Crystal record: Rb2Mn3SnO9 (P63/m)

The starting structure is that of Cs2SnGe3O9 (P63/m), with Ge replaced by Mn, and Cs replaced by Rb.

VASP relaxed the atoms and the lattice in PBE+U, with PBE PAW potentials (O, Mn_pv, Rb_sv, Sn_d), a 520 eV cutoff, Gaussian smearing of 0.05 eV, U = 3.9 eV on Mn d and 4×4×2 k-points along the computed cell's own vectors. r2SCAN was run once at that geometry, with no U, from the same starting spins. The spins are collinear and spin–orbit coupling is left out, so no moment has an orbital part. An atom's moment is the part within a sphere round it, so the atoms' moments needn't add up to the cell's. In a test, such moments on V to Ni lay typically 0.2 to 0.4 μB from measured ordered moments. In a test, a search of spin orders like the one below ended with antiparallel spins for three in four known antiferromagnets, and with parallel ones for seven in eight ferromagnets.

Computing times, on virtual CPUs of a shared server
Method | k-points | Work | Runs | Total CPU time
PBE+U (VASP) | 4×4×2 | 1 cell of 30 atoms, relaxed | 5 | 3.9 h
r2SCAN (VASP) | 4×4×2 | 1 cell of 30 atoms, fixed geometry | 1 | 65 min
A total includes any relaxation, mostly from another method's geometry, and further runs for band edges, spin states, other properties or references, whose cells and meshes can differ.

The PBE+U formation energy is against the pure elements, each relaxed by the same method but with no U on Mn. It includes the fitted corrections of Wang et al. (2021) that the Materials Project uses: −0.687 eV for each O and −1.668 eV for each Mn. In a test on known compounds, such values lay typically 0.05 eV per atom from measured enthalpies, and over 0.18 in one case of ten. It doesn't show whether the crystal is stable against other compounds.

Property | Method and value
Net spin moment of the 30-atom cell | PBE+U gives 18.00 μB, r2SCAN gives 18.00 μB
Formation energy | PBE+U gives −1.770 eV/atom
Volume | PBE+U gives 16.92 Å³ per atom

In PBE+U the state given has parallel spins, and a gap at the computed k-points. Its spins started with sizes of 5 μB on Mn. The crystal was first relaxed from a start with parallel spins, and two other patterns of signs were then tried at that geometry. The first state is the one given. The nearest other had antiparallel spins that cancel, and lay 9 meV per atom of Mn above it. So small a difference leaves the true order open. The relaxation kept the symmetry of the atoms and their starting spins. Any distortions of under 0.02 Å were then averaged out.

The crystal is hexagonal (P63/m). Its 30-atom cell in JSON:
{"lattice_angstrom": [[7.4544, 0.0, 0.0], [-3.7272, 6.4557, 0.0], [0.0, 0.0, 10.548]], "species": ["O", "O", "O", "O", "O", "O", "O", "O", "O", "O", "O", "O", "O", "O", "O", "O", "O", "O", "Mn", "Mn", "Mn", "Mn", "Mn", "Mn", "Rb", "Rb", "Rb", "Rb", "Sn", "Sn"], "fractional": [[0.0864, 0.5976, 0.75], [0.4888, 0.0864, 0.25], [0.5976, 0.5112, 0.25], [0.4024, 0.4888, 0.75], [0.5112, 0.9136, 0.75], [0.9136, 0.4024, 0.25], [0.2332, 0.9983, 0.6085], [0.2349, 0.2332, 0.1085], [0.9983, 0.7651, 0.1085], [0.0017, 0.2349, 0.6085], [0.7651, 0.7668, 0.6085], [0.7668, 0.0017, 0.1085], [0.7668, 0.0017, 0.3915], [0.7651, 0.7668, 0.8915], [0.0017, 0.2349, 0.8915], [0.9983, 0.7651, 0.3915], [0.2349, 0.2332, 0.3915], [0.2332, 0.9983, 0.8915], [0.2293, 0.8684, 0.75], [0.3609, 0.2293, 0.25], [0.8684, 0.6391, 0.25], [0.1316, 0.3609, 0.75], [0.6391, 0.7707, 0.75], [0.7707, 0.1316, 0.25], [0.6667, 0.3333, 0.5564], [0.3333, 0.6667, 0.0564], [0.3333, 0.6667, 0.4436], [0.6667, 0.3333, 0.9436], [0.0, 0.0, 0.5], [0.0, 0.0, 0.0]]}

Spin moments in μB, in the same order of atoms:
PBE+U: −0.12 −0.12 −0.12 −0.12 −0.12 −0.12 −0.07 −0.07 −0.07 −0.07 −0.07 −0.07 −0.07 −0.07 −0.07 −0.07 −0.07 −0.07 3.15 3.15 3.15 3.15 3.15 3.15 0.00 0.00 0.00 0.00 0.06 0.06
r2SCAN: −0.04 −0.04 −0.04 −0.04 −0.04 −0.04 0.00 0.00 0.00 0.00 0.00 0.00 0.00 0.00 0.00 0.00 0.00 0.00 2.90 2.90 2.90 2.90 2.90 2.90 0.00 0.00 0.00 0.00 0.07 0.07